Relaxed structures: Cu2HgGeS4

In Cu2HgGeS4, one S atom in 16 was replaced by Se, Br or Te. All runs used one cell of 32 atoms, in which the atoms and the lattice relaxed.

Cu2HgGeS4 (I-42m), relaxed in r2SCAN+D3(BJ)-ATM:
{"group": "I-42m", "cell": {"a": 5.489, "c": 10.438}, "sites": [["Cu", "4d", 0, 0.5, 0.25], ["Ge", "2b", 0, 0, 0.5], ["Hg", "2a", 0, 0, 0], ["S", "8i", 0.2253, 0.2253, 0.6352]]}

Cu2HgGeS4 (I-42m), relaxed in HSE12s:
{"group": "I-42m", "cell": {"a": 5.519, "c": 10.639}, "sites": [["Cu", "4d", 0, 0.5, 0.25], ["Ge", "2b", 0, 0, 0.5], ["Hg", "2a", 0, 0, 0], ["S", "8i", 0.2241, 0.2241, 0.63]]}

Se substituting for S in Cu2HgGeS4 (I-42m), 1 in 16, relaxed in r2SCAN:
32
Lattice="5.5279 -5.5279 -0.0087 -5.5244 -5.5244 0 0.0067 5.5177 -10.5194" pbc="T T T"
Hg -0.001 -5.524 -10.517
Ge 2.774 2.751 -10.523
S 1.532 -4.003 -9.119
S -1.476 -1.543 -9.122
S 4.003 -1.532 -9.119
S 1.543 1.476 -9.122
Cu -2.652 0.052 -7.992
Cu -0.052 2.652 -7.992
Cu 0.016 -2.782 -7.874
Cu 2.782 -0.016 -7.874
S -1.246 -4.279 -6.663
Se -4.259 -1.266 -6.731
S 1.25 -1.25 -6.674
S -1.24 1.24 -6.659
Hg 2.771 -2.771 -5.256
Ge -0.019 -5.505 -5.223
Hg -2.74 -2.784 -5.213
Ge 0.01 -0.01 -5.249
S -1.263 -6.76 -3.819
S -4.289 -4.291 -3.82
S 1.236 -4.261 -3.819
S -1.234 -1.235 -3.82
Cu -0.009 -8.289 -2.643
Cu -2.774 -5.525 -2.607
Cu 2.764 -5.515 -2.643
Cu 0.001 -2.751 -2.607
S 1.52 -7.044 -1.452
S -1.528 -3.996 -1.419
S 4.006 -4.006 -1.425
S 1.514 -1.514 -1.394
Ge 2.751 -8.275 -0.023
Hg 0.002 -5.526 -0.044

Se substituting for S in Cu2HgGeS4 (I-42m), 1 in 16, relaxed in PBEsol:
32
Lattice="5.4805 -5.4805 -0.0078 -5.4785 -5.4785 0 0.0065 5.472 -10.473" pbc="T T T"
Hg -0.003 -5.476 -10.471
Ge 2.749 2.729 -10.475
S 1.504 -3.982 -9.059
S -1.448 -1.518 -9.063
S 3.982 -1.504 -9.059
S 1.518 1.448 -9.063
Cu -2.63 0.051 -7.957
Cu -0.051 2.63 -7.957
Cu 0.017 -2.761 -7.84
Cu 2.761 -0.017 -7.84
S -1.248 -4.23 -6.652
Se -4.211 -1.267 -6.719
S 1.251 -1.251 -6.665
S -1.245 1.245 -6.646
Ge -0.02 -5.459 -5.198
Hg -2.714 -2.764 -5.186
Hg 2.744 -2.744 -5.233
Ge 0.008 -0.008 -5.226
S -1.268 -6.717 -3.785
S -4.241 -4.24 -3.784
S 1.239 -4.21 -3.785
S -1.238 -1.238 -3.784
Cu -0.011 -8.218 -2.63
Cu -2.751 -5.479 -2.596
Cu 2.74 -5.468 -2.63
Cu 0 -2.728 -2.596
S 1.491 -6.969 -1.465
S -1.503 -3.975 -1.431
S 3.984 -3.984 -1.437
S 1.487 -1.487 -1.406
Ge 2.725 -8.203 -0.022
Hg 0 -5.478 -0.042

Se substituting for S in Cu2HgGeS4 (I-42m), 1 in 16, relaxed in r2SCAN+D3(BJ)-ATM:
32
Lattice="5.5077 -5.5077 -0.0084 -5.5037 -5.5037 0 0.0061 5.4976 -10.4689" pbc="T T T"
Hg -0.002 -5.502 -10.466
Ge 2.763 2.74 -10.472
S 1.525 -3.989 -9.072
S -1.468 -1.537 -9.077
S 3.989 -1.525 -9.072
S 1.537 1.468 -9.077
Cu -2.641 0.052 -7.955
Cu -0.052 2.641 -7.955
Cu 0.017 -2.773 -7.836
Cu 2.773 -0.017 -7.836
Se -4.242 -1.262 -6.702
S -1.242 -4.262 -6.633
S 1.246 -1.246 -6.644
S -1.237 1.237 -6.628
Ge -0.019 -5.485 -5.199
Hg -2.73 -2.774 -5.185
Hg 2.761 -2.761 -5.229
Ge 0.01 -0.01 -5.224
S -1.26 -6.735 -3.799
S -4.273 -4.274 -3.799
S 1.232 -4.244 -3.799
S -1.23 -1.231 -3.799
Cu -0.009 -8.258 -2.631
Cu -2.764 -5.505 -2.594
Cu 2.754 -5.494 -2.631
Cu 0.001 -2.74 -2.594
S 1.513 -7.017 -1.448
S -1.522 -3.982 -1.415
S 3.992 -3.992 -1.421
S 1.508 -1.507 -1.388
Ge 2.74 -8.244 -0.023
Hg 0.001 -5.505 -0.044

Se substituting for S in Cu2HgGeS4 (I-42m), 1 in 16, relaxed in HSE06:
32
Lattice="5.5392 -5.5392 -0.0082 -5.5318 -5.5318 0 0.0041 5.5277 -10.6371" pbc="T T T"
Hg 0.004 -5.536 -10.635
S 1.535 -4.007 -9.256
S -1.484 -1.544 -9.259
S 4.007 -1.535 -9.256
S 1.544 1.484 -9.259
Cu -2.662 0.056 -8.074
Cu -0.056 2.662 -8.074
Cu 0.014 -2.784 -7.963
Cu 2.784 -0.014 -7.963
Se -4.27 -1.262 -6.779
S -1.245 -4.286 -6.7
S 1.249 -1.249 -6.709
S -1.243 1.243 -6.693
Ge -0.017 -5.514 -5.284
Hg -2.749 -2.783 -5.282
Hg 2.773 -2.773 -5.311
Ge 0.009 -0.009 -5.306
S -1.259 -6.771 -3.899
S -4.293 -4.298 -3.899
S 1.239 -4.273 -3.899
S -1.233 -1.239 -3.899
Cu -0.005 -8.306 -2.673
Cu 2.774 -5.527 -2.673
Cu -2.775 -5.534 -2.638
Cu 0.003 -2.757 -2.638
S 1.528 -7.06 -1.432
S -1.528 -4.004 -1.397
S 4.013 -4.013 -1.403
S 1.521 -1.521 -1.375
Ge 2.761 -8.293 -0.024
Hg 0.008 -5.54 -0.041
Ge 2.774 -2.774 -0.003

Se substituting for S in Cu2HgGeS4 (I-42m), 1 in 16, relaxed in HSE12s:
32
Lattice="5.5394 -5.5394 -0.0083 -5.5311 -5.5311 0 0.0038 5.5273 -10.6715" pbc="T T T"
Hg 0.008 -5.539 -10.668
S 1.539 -4.002 -9.302
S -1.489 -1.547 -9.306
S 4.002 -1.539 -9.302
S 1.547 1.489 -9.306
Cu -2.664 0.055 -8.096
Cu -0.055 2.664 -8.096
Cu 0.014 -2.783 -7.989
Cu 2.783 -0.014 -7.989
Se -4.274 -1.257 -6.788
S -1.242 -4.289 -6.705
S 1.244 -1.244 -6.714
S -1.238 1.238 -6.696
Ge -0.017 -5.514 -5.301
Hg -2.75 -2.782 -5.301
Hg 2.772 -2.772 -5.329
Ge 0.008 -0.008 -5.323
S -1.253 -6.767 -3.928
S -4.296 -4.302 -3.929
S 1.235 -4.278 -3.928
S -1.229 -1.235 -3.929
Cu -0.004 -8.307 -2.681
Cu 2.776 -5.527 -2.681
Cu -2.774 -5.534 -2.648
Cu 0.003 -2.757 -2.648
S 1.533 -7.064 -1.419
S -1.532 -3.999 -1.386
S 4.011 -4.011 -1.389
S 1.526 -1.526 -1.366
Ge 2.762 -8.293 -0.024
Hg 0.008 -5.54 -0.041
Ge 2.774 -2.774 -0.004

Br substituting for S in Cu2HgGeS4 (I-42m), 1 in 16, relaxed in r2SCAN:
32
Lattice="5.5342 -5.5342 -0.0843 -5.5142 -5.5142 0 0.0709 5.4432 -10.6491" pbc="T T T"
Hg 0.073 -5.587 -10.656
S 1.609 -4.053 -9.289
S -1.335 -1.621 -9.338
S 4.053 -1.609 -9.289
S 1.621 1.335 -9.338
Cu -2.407 0.061 -8.283
Cu -0.061 2.407 -8.283
Cu 0.094 -2.854 -7.989
Cu 2.854 -0.094 -7.989
Br -4.02 -1.494 -7.017
S -1.156 -4.358 -6.811
S 1.282 -1.282 -6.775
S -1.238 1.238 -6.744
Ge 0.03 -0.03 -5.366
Hg 2.815 -2.815 -5.295
Ge 0.084 -5.598 -5.239
Hg -2.461 -3.053 -5.135
S -4.335 -4.231 -3.896
S -1.283 -1.179 -3.896
S -1.359 -6.736 -3.811
S 1.222 -4.155 -3.811
Cu -0.053 -8.261 -2.719
Cu 2.747 -5.461 -2.719
Cu -2.848 -5.475 -2.633
Cu -0.04 -2.666 -2.633
S 1.545 -7.059 -1.57
S -1.551 -3.963 -1.452
S 4.018 -4.018 -1.461
S 1.478 -1.478 -1.388
Hg 0.022 -5.536 -0.194
Ge 2.75 -8.264 -0.096
Ge 2.769 -2.769 -0.05

Br substituting for S in Cu2HgGeS4 (I-42m), 1 in 16, relaxed in PBEsol:
32
Lattice="5.4873 -5.4873 -0.0684 -5.4703 -5.4703 0 0.0569 5.4135 -10.5937" pbc="T T T"
Hg 0.062 -5.533 -10.603
S -1.337 -1.581 -9.255
S 1.581 1.337 -9.255
S 1.564 -4.02 -9.212
S 4.02 -1.564 -9.212
Cu -2.423 0.073 -8.22
Cu -0.073 2.423 -8.22
Cu 0.082 -2.813 -7.95
Cu 2.813 -0.082 -7.95
Br -4.009 -1.462 -6.948
S -1.178 -4.292 -6.796
S 1.279 -1.279 -6.762
S -1.248 1.248 -6.72
Hg 2.774 -2.774 -5.275
Ge 0.026 -0.026 -5.333
Ge 0.061 -5.531 -5.216
Hg -2.45 -3.02 -5.096
S -1.353 -6.704 -3.779
S -4.289 -4.187 -3.847
S 1.234 -4.117 -3.779
S -1.284 -1.182 -3.847
Cu -0.048 -8.194 -2.688
Cu 2.723 -5.422 -2.688
Cu -2.815 -5.429 -2.623
Cu -0.042 -2.655 -2.623
S 1.516 -6.986 -1.56
S -1.519 -3.951 -1.461
S 3.997 -3.997 -1.46
S 1.457 -1.457 -1.408
Hg 0.018 -5.489 -0.158
Ge 2.731 -8.201 -0.082
Ge 2.742 -2.742 -0.044

Br substituting for S in Cu2HgGeS4 (I-42m), 1 in 16, relaxed in r2SCAN+D3(BJ)-ATM:
32
Lattice="5.5112 -5.5112 -0.0881 -5.4907 -5.4907 0 0.0744 5.4163 -10.6003" pbc="T T T"
Hg 0.078 -5.568 -10.609
S -1.322 -1.62 -9.294
S 1.62 1.322 -9.294
S 1.605 -4.039 -9.248
S 4.039 -1.605 -9.248
Cu -2.392 0.055 -8.248
Cu -0.055 2.392 -8.248
Cu 0.102 -2.848 -7.952
Cu 2.848 -0.102 -7.952
Br -3.996 -1.495 -6.993
S -1.139 -4.351 -6.78
S 1.279 -1.279 -6.746
S -1.232 1.232 -6.715
Hg 2.812 -2.812 -5.277
Ge 0.032 -0.032 -5.341
Ge 0.097 -5.587 -5.214
Hg -2.443 -3.047 -5.115
S -4.319 -4.207 -3.879
S -1.284 -1.171 -3.879
S -1.359 -6.705 -3.797
S 1.214 -4.131 -3.797
Cu -0.056 -8.225 -2.712
Cu 2.734 -5.435 -2.712
Cu -2.841 -5.446 -2.622
Cu -0.045 -2.65 -2.622
S 1.536 -7.027 -1.572
S 4.002 -4.002 -1.458
S -1.545 -3.946 -1.448
S 1.47 -1.47 -1.383
Hg 0.021 -5.512 -0.195
Ge 2.737 -8.228 -0.101
Ge 2.758 -2.758 -0.051

Te substituting for S in Cu2HgGeS4 (I-42m), 1 in 16, relaxed in r2SCAN:
32
Lattice="5.556 -5.556 -0.0213 -5.5463 -5.5463 0 0.0157 5.5306 -10.5713" pbc="T T T"
Hg -0.003 -5.543 -10.563
Ge 2.802 2.744 -10.581
S 1.564 -4.016 -9.194
S -1.42 -1.577 -9.209
S 4.016 -1.564 -9.194
S 1.577 1.42 -9.209
Cu -2.548 0.092 -8.134
Cu -0.092 2.548 -8.134
Cu 0.036 -2.819 -7.9
Cu 2.819 -0.036 -7.9
Te -4.243 -1.304 -6.829
S -1.256 -4.29 -6.674
S 1.267 -1.267 -6.7
S -1.232 1.232 -6.677
Hg 2.804 -2.804 -5.289
Ge 0.027 -0.027 -5.265
Ge -0.051 -5.495 -5.194
Hg -2.72 -2.827 -5.158
S -1.301 -6.778 -3.813
S -4.32 -4.326 -3.809
S 1.232 -4.245 -3.813
S -1.221 -1.226 -3.809
Cu -0.024 -8.326 -2.678
Cu 2.78 -5.523 -2.678
Cu -2.801 -5.552 -2.588
Cu 0.005 -2.745 -2.588
S 1.527 -7.073 -1.513
S -1.55 -3.996 -1.431
S 4.023 -4.023 -1.44
S 1.515 -1.515 -1.361
Ge 2.745 -8.291 -0.062
Hg 0.003 -5.549 -0.117

Te substituting for S in Cu2HgGeS4 (I-42m), 1 in 16, relaxed in PBEsol:
32
Lattice="5.5062 -5.5062 -0.0192 -5.4953 -5.4953 0 0.013 5.4823 -10.5333" pbc="T T T"
Hg -0.003 -5.492 -10.519
S -1.39 -1.554 -9.155
S 1.554 1.39 -9.155
S 1.539 -3.994 -9.139
S 3.994 -1.539 -9.139
Cu -2.516 0.098 -8.11
Cu -0.098 2.516 -8.11
Cu 0.039 -2.801 -7.872
Cu 2.801 -0.039 -7.872
Te -4.198 -1.297 -6.827
S -1.258 -4.238 -6.667
S 1.267 -1.267 -6.703
S -1.241 1.241 -6.662
Hg 2.766 -2.766 -5.263
Ge 0.026 -0.026 -5.25
Ge -0.051 -5.444 -5.174
Hg -2.694 -2.801 -5.136
S -1.302 -6.732 -3.782
S -4.269 -4.27 -3.778
S 1.237 -4.193 -3.782
S -1.225 -1.227 -3.778
Cu -0.022 -8.25 -2.664
Cu 2.754 -5.473 -2.664
Cu -2.776 -5.498 -2.578
Cu 0.003 -2.72 -2.578
S 1.496 -6.991 -1.525
S 4.002 -4.002 -1.45
S -1.523 -3.972 -1.443
S 1.486 -1.486 -1.375
Ge 2.717 -8.212 -0.062
Hg -0.001 -5.494 -0.106
Ge 2.761 -2.761 -0.01

Te substituting for S in Cu2HgGeS4 (I-42m), 1 in 16, relaxed in r2SCAN+D3(BJ)-ATM:
32
Lattice="5.5348 -5.5348 -0.0201 -5.5244 -5.5244 0 0.0142 5.5102 -10.5225" pbc="T T T"
Hg -0.007 -5.518 -10.511
Ge 2.79 2.734 -10.53
S -1.41 -1.572 -9.165
S 1.572 1.41 -9.165
S 1.556 -4.001 -9.148
S 4.001 -1.556 -9.148
Cu -2.535 0.093 -8.101
Cu -0.093 2.535 -8.101
Cu 0.037 -2.811 -7.863
Cu 2.811 -0.037 -7.863
Te -4.225 -1.299 -6.802
S 1.263 -1.263 -6.671
S -1.253 -4.271 -6.644
S -1.229 1.229 -6.645
Hg 2.792 -2.792 -5.263
Ge -0.051 -5.474 -5.17
Ge 0.027 -0.027 -5.241
Hg -2.71 -2.814 -5.129
S -1.298 -6.752 -3.793
S -4.303 -4.308 -3.788
S 1.227 -4.226 -3.793
S -1.216 -1.221 -3.788
Cu -0.024 -8.293 -2.666
Cu 2.769 -5.5 -2.666
Cu -2.791 -5.53 -2.573
Cu 0.006 -2.733 -2.573
S 1.519 -7.043 -1.509
S -1.545 -3.98 -1.426
S 4.008 -4.008 -1.436
S 1.507 -1.507 -1.353
Ge 2.732 -8.257 -0.061
Hg 0.001 -5.525 -0.118

Te substituting for S in Cu2HgGeS4 (I-42m), 1 in 16, relaxed in HSE06:
32
Lattice="5.5687 -5.5687 -0.0209 -5.5507 -5.5507 0 0.011 5.5397 -10.6863" pbc="T T T"
Hg 0.013 -5.564 -10.677
S 1.566 -4.018 -9.329
S -1.434 -1.576 -9.34
S 4.018 -1.566 -9.329
S 1.576 1.434 -9.34
Cu -2.557 0.106 -8.213
Cu -0.106 2.557 -8.213
Cu 0.032 -2.818 -7.986
Cu 2.818 -0.032 -7.986
Te -4.257 -1.293 -6.892
S -1.253 -4.298 -6.706
S 1.263 -1.263 -6.732
S -1.238 1.238 -6.699
Ge -0.044 -5.507 -5.256
Hg 2.797 -2.797 -5.336
Ge 0.023 -0.023 -5.317
Hg -2.73 -2.821 -5.241
S -1.288 -6.789 -3.89
S -4.318 -4.331 -3.89
S 1.238 -4.262 -3.89
S -1.22 -1.233 -3.89
Cu -0.014 -8.346 -2.706
Cu 2.795 -5.537 -2.706
Cu -2.798 -5.56 -2.621
Cu 0.009 -2.752 -2.621
S 1.54 -7.09 -1.489
S -1.545 -4.006 -1.408
S 4.036 -4.036 -1.413
S 1.526 -1.526 -1.348
Ge 2.761 -8.312 -0.063
Hg 0.016 -5.566 -0.109
Ge 2.795 -2.795 -0.01

Te substituting for S in Cu2HgGeS4 (I-42m), 1 in 16, relaxed in HSE12s:
32
Lattice="5.5714 -5.5714 -0.0211 -5.5505 -5.5505 0 0.0096 5.5409 -10.7201" pbc="T T T"
Hg 0.017 -5.568 -10.711
S 1.57 -4.015 -9.375
S -1.439 -1.579 -9.386
S 4.015 -1.57 -9.375
S 1.579 1.439 -9.386
Cu -2.558 0.109 -8.237
Cu -0.109 2.558 -8.237
Cu 0.031 -2.816 -8.012
Cu 2.816 -0.031 -8.012
Te -4.262 -1.288 -6.906
S -1.25 -4.301 -6.71
S 1.258 -1.258 -6.733
S -1.235 1.235 -6.7
Hg 2.797 -2.797 -5.35
Ge -0.043 -5.508 -5.274
Hg -2.731 -2.82 -5.263
Ge 0.022 -0.022 -5.332
S -1.281 -6.786 -3.918
S -4.319 -4.334 -3.919
S 1.236 -4.269 -3.918
S -1.216 -1.231 -3.919
Cu -0.011 -8.35 -2.716
Cu 2.8 -5.54 -2.716
Cu -2.798 -5.562 -2.63
Cu 0.011 -2.753 -2.63
S 1.547 -7.098 -1.478
S -1.547 -4.004 -1.396
S 4.035 -4.035 -1.4
S 1.531 -1.531 -1.338
Ge 2.765 -8.316 -0.064
Hg 0.02 -5.57 -0.109
Ge 2.797 -2.797 -0.01
